Relaxed structures: IrCu2Al9

One point defect at a time was put into IrCu2Al9: Al vacancy (site 1 of 4); Al vacancy (site 3 of 4); Al-on-Cu antisite. The perfect cell has 48 atoms. Its lattice was held, and the atoms relaxed.

A neutral Al vacancy (site 1 of 4) in IrCu2Al9 (P4/mmm), 48-atom cell, relaxed in r2SCAN:
{"group": "Imm2", "cell": {"a": 7.741, "b": 7.741, "c": 23.297}, "sites": [["Al", "2a", 0, 0, 0.0011], ["Al", "2a", 0, 0, 0.1646], ["Al", "2a", 0, 0, 0.5001], ["Al", "2a", 0, 0, 0.6675], ["Al", "2a", 0, 0, 0.8328], ["Al", "2b", 0, 0.5, 0.1769], ["Al", "2b", 0, 0.5, 0.3279], ["Al", "2b", 0, 0.5, 0.495], ["Al", "2b", 0, 0.5, 0.6674], ["Al", "2b", 0, 0.5, 0.8312], ["Al", "2b", 0, 0.5, 0.9999], ["Al", "4d", 0, 0.2174, 0.2541], ["Al", "4d", 0, 0.2397, 0.4129], ["Al", "4d", 0, 0.2455, 0.7503], ["Al", "4d", 0, 0.2484, 0.9151], ["Al", "4d", 0, 0.2525, 0.5843], ["Al", "4d", 0, 0.259, 0.0856], ["Al", "8e", 0.2457, 0.2375, 0.3316], ["Al", "8e", 0.2482, 0.2524, 0.1694], ["Al", "8e", 0.2494, 0.2509, 0.4995], ["Cu", "4c", 0.2439, 0.5, 0.9178], ["Cu", "4c", 0.2484, 0.5, 0.5825], ["Cu", "4c", 0.2491, 0.5, 0.414], ["Cu", "4c", 0.2493, 0, 0.5861], ["Ir", "4c", 0.2399, 0.5, 0.7469], ["Ir", "4c", 0.245, 0, 0.7513]]}

A neutral Al vacancy (site 1 of 4) in IrCu2Al9 (P4/mmm), 48-atom cell, relaxed in PBEsol:
{"group": "Imm2", "cell": {"a": 7.741, "b": 7.741, "c": 23.326}, "sites": [["Al", "2a", 0, 0, 0.0024], ["Al", "2a", 0, 0, 0.1627], ["Al", "2a", 0, 0, 0.5006], ["Al", "2a", 0, 0, 0.6671], ["Al", "2a", 0, 0, 0.8332], ["Al", "2b", 0, 0.5, 0.1795], ["Al", "2b", 0, 0.5, 0.3265], ["Al", "2b", 0, 0.5, 0.4938], ["Al", "2b", 0, 0.5, 0.6668], ["Al", "2b", 0, 0.5, 0.8318], ["Al", "2b", 0, 0.5, 0.9992], ["Al", "4d", 0, 0.2097, 0.2547], ["Al", "4d", 0, 0.2368, 0.4123], ["Al", "4d", 0, 0.2452, 0.7504], ["Al", "4d", 0, 0.2469, 0.9153], ["Al", "4d", 0, 0.2535, 0.5842], ["Al", "4d", 0, 0.2638, 0.086], ["Al", "8e", 0.2455, 0.237, 0.3318], ["Al", "8e", 0.2477, 0.2528, 0.1695], ["Al", "8e", 0.2493, 0.2511, 0.4995], ["Cu", "4c", 0.2442, 0.5, 0.9177], ["Cu", "4c", 0.2475, 0.5, 0.4133], ["Cu", "4c", 0.2478, 0, 0.5864], ["Cu", "4c", 0.2479, 0.5, 0.5821], ["Ir", "4c", 0.2375, 0.5, 0.7469], ["Ir", "4c", 0.2422, 0, 0.7515]]}

A neutral Al vacancy (site 3 of 4) in IrCu2Al9 (P4/mmm), 48-atom cell, relaxed in r2SCAN:
{"group": "Immm", "cell": {"a": 7.741, "b": 7.741, "c": 23.297}, "sites": [["Al", "2a", 0, 0, 0], ["Al", "2c", 0, 0, 0.5], ["Al", "2d", 0, 0.5, 0], ["Al", "4i", 0, 0, 0.1683], ["Al", "4i", 0, 0, 0.3345], ["Al", "4j", 0, 0.5, 0.1685], ["Al", "4j", 0, 0.5, 0.3302], ["Al", "8l", 0, 0.2477, 0.2501], ["Al", "8l", 0, 0.2516, 0.0844], ["Al", "8l", 0, 0.2628, 0.4165], ["Al", "8n", 0.2428, 0.2634, 0.5], ["Al", "16o", 0.2499, 0.2509, 0.1681], ["Cu", "8m", 0.2453, 0, 0.0865], ["Cu", "8m", 0.2497, 0, 0.4165], ["Ir", "8m", 0.2495, 0, 0.2505]]}

A neutral Al vacancy (site 3 of 4) in IrCu2Al9 (P4/mmm), 48-atom cell, relaxed in PBEsol:
{"group": "Immm", "cell": {"a": 7.741, "b": 7.741, "c": 23.326}, "sites": [["Al", "2b", 0, 0.5, 0.5], ["Al", "2c", 0, 0, 0.5], ["Al", "2d", 0, 0.5, 0], ["Al", "4i", 0, 0, 0.1706], ["Al", "4i", 0, 0, 0.3312], ["Al", "4j", 0, 0.5, 0.1646], ["Al", "4j", 0, 0.5, 0.3319], ["Al", "8l", 0, 0.2338, 0.0833], ["Al", "8l", 0, 0.2477, 0.4157], ["Al", "8l", 0, 0.2538, 0.2499], ["Al", "8n", 0.2414, 0.234, 0], ["Al", "16o", 0.25, 0.2492, 0.332], ["Cu", "8m", 0.2452, 0.5, 0.4133], ["Cu", "8m", 0.2498, 0.5, 0.0832], ["Ir", "8m", 0.2493, 0.5, 0.2493]]}

A neutral Al-on-Cu antisite in IrCu2Al9 (P4/mmm), 48-atom cell, relaxed in r2SCAN:
{"group": "I4mm", "cell": {"a": 7.741, "c": 23.297}, "sites": [["Al", "2a", 0, 0, 0.167], ["Al", "8c", 0.2453, 0.2453, 0.6649], ["Al", "8c", 0.2495, 0.2495, 0.8354], ["Al", "8c", 0.2499, 0.2499, 0.4996], ["Al", "8d", 0, 0.248, 0.7508], ["Al", "8d", 0, 0.2489, 0.5801], ["Al", "8d", 0, 0.2498, 0.9185], ["Al", "8d", 0, 0.25, 0.4183], ["Al", "8d", 0, 0.2522, 0.0809], ["Al", "8d", 0, 0.254, 0.2515], ["Cu", "2a", 0, 0, 0.3351], ["Cu", "2a", 0, 0, 0.6639], ["Cu", "2a", 0, 0, 0.8354], ["Cu", "4b", 0, 0.5, 0.1652], ["Cu", "4b", 0, 0.5, 0.3353], ["Ir", "2a", 0, 0, 0.4986], ["Ir", "2a", 0, 0, 0.9999], ["Ir", "4b", 0, 0.5, 0.4993]]}

A neutral Al-on-Cu antisite in IrCu2Al9 (P4/mmm), 48-atom cell, relaxed in PBEsol:
{"group": "I4mm", "cell": {"a": 7.741, "c": 23.326}, "sites": [["Al", "2a", 0, 0, 0.1671], ["Al", "8c", 0.2447, 0.2447, 0.6648], ["Al", "8c", 0.2495, 0.2495, 0.8356], ["Al", "8c", 0.25, 0.25, 0.4996], ["Al", "8d", 0, 0.2479, 0.7509], ["Al", "8d", 0, 0.2488, 0.58], ["Al", "8d", 0, 0.2498, 0.9185], ["Al", "8d", 0, 0.2501, 0.4183], ["Al", "8d", 0, 0.2526, 0.0808], ["Al", "8d", 0, 0.2546, 0.2517], ["Cu", "2a", 0, 0, 0.3354], ["Cu", "2a", 0, 0, 0.6636], ["Cu", "2a", 0, 0, 0.8353], ["Cu", "4b", 0, 0.5, 0.165], ["Cu", "4b", 0, 0.5, 0.3355], ["Ir", "2a", 0, 0, 0.4985], ["Ir", "2a", 0, 0, 0], ["Ir", "4b", 0, 0.5, 0.4993]]}
